Relaxed structures: InGa2Te4

Films of InGa2Te4 with (101) faces were cut to different thicknesses. Each has the bulk's composition, and bare surfaces. Indices refer to the conventional cell of the ordered crystal (I-42m). The in-plane lattice was held at the bulk's, and all atoms relaxed.

InGa2Te4 (I-42m), relaxed in PBEsol:
{"group": "I-42m", "cell": {"a": 6.103, "c": 11.929}, "sites": [["Ga", "4d", 0, 0.5, 0.25], ["In", "2a", 0, 0, 0], ["Te", "8i", 0.2126, 0.2126, 0.6171]]}

The (101) surface of InGa2Te4 (I-42m), 10.9 Å film, relaxed in r2SCAN:
14
Lattice="6.3762 0 0 -3.1881 6.6737 0 0 0 22.8234" pbc="T T F"
Te 4.687 3.391 6.507
Ga 3.168 5.339 7.453
Te 1.784 0.704 7.891
In -0.042 2.764 8.586
Te 1.661 4.763 9.714
Ga 3.192 0.153 10.062
Te 4.678 2.22 10.857
Te -1.699 6.077 11.968
Ga 0.004 1.471 12.762
Te 1.661 3.535 13.11
In -0.042 5.533 14.238
Te 4.972 0.919 14.933
Ga 3.168 2.959 15.371
Te -1.689 4.906 16.317

The (101) surface of InGa2Te4 (I-42m), 10.9 Å film, relaxed in PBEsol:
14
Lattice="6.1033 0 0 -3.0517 6.6979 0 0 0 22.8234" pbc="T T F"
Te 4.485 3.448 6.511
Ga 2.981 5.384 7.482
Te 1.752 0.709 7.854
In -0.022 2.779 8.604
Te 1.655 4.756 9.792
Ga 3.048 0.12 10.066
Te 4.41 2.258 10.856
Te -1.693 6.07 11.968
Ga -0.004 1.51 12.758
Te 1.655 3.572 13.032
In -0.021 5.549 14.22
Te 4.804 0.921 14.97
Ga 2.981 2.944 15.342
Te -1.618 4.88 16.313

The (101) surface of InGa2Te4 (I-42m), 16.3 Å film, relaxed in r2SCAN:
21
Lattice="6.3762 0 0 -3.1881 6.6737 0 0 0 28.2559" pbc="T T F"
Te 4.594 3.451 6.515
Ga 3.086 5.591 7.166
Te 1.748 0.85 7.928
In -0.043 2.966 8.53
Te 1.662 4.949 9.605
Ga 3.234 0.298 10.004
Te 4.732 2.354 10.894
Te -1.689 6.134 11.959
Ga 0.014 1.529 12.759
Te 1.788 3.5 13.282
In 0.007 5.532 14.128
Te 4.976 0.89 14.975
Ga 3.202 2.861 15.498
Te -1.689 4.93 16.297
Te 1.544 2.036 17.362
Ga 0.046 4.092 18.253
Te 1.662 6.115 18.652
In 3.145 1.424 19.727
Te -1.44 3.54 20.328
Ga 3.086 5.473 21.091
Te 1.405 0.939 21.742

The (101) surface of InGa2Te4 (I-42m), 16.3 Å film, relaxed in PBEsol:
21
Lattice="6.1033 0 0 -3.0517 6.6979 0 0 0 28.2559" pbc="T T F"
Te 4.401 3.512 6.544
Ga 2.872 5.597 7.279
Te 1.729 0.824 7.89
In -0.012 2.942 8.571
Te 1.66 4.897 9.749
Ga 3.089 0.238 10.033
Te 4.454 2.378 10.891
Te -1.681 6.115 11.962
Ga 0.003 1.56 12.763
Te 1.783 3.528 13.231
In 0.025 5.552 14.128
Te 4.835 0.878 15.025
Ga 3.055 2.846 15.493
Te -1.681 4.989 16.295
Te 1.403 2.028 17.366
Ga 0.037 4.168 18.223
Te 1.66 6.207 18.509
In 3.039 1.463 19.686
Te -1.323 3.582 20.366
Ga 2.872 5.507 20.978
Te 1.349 0.893 21.713
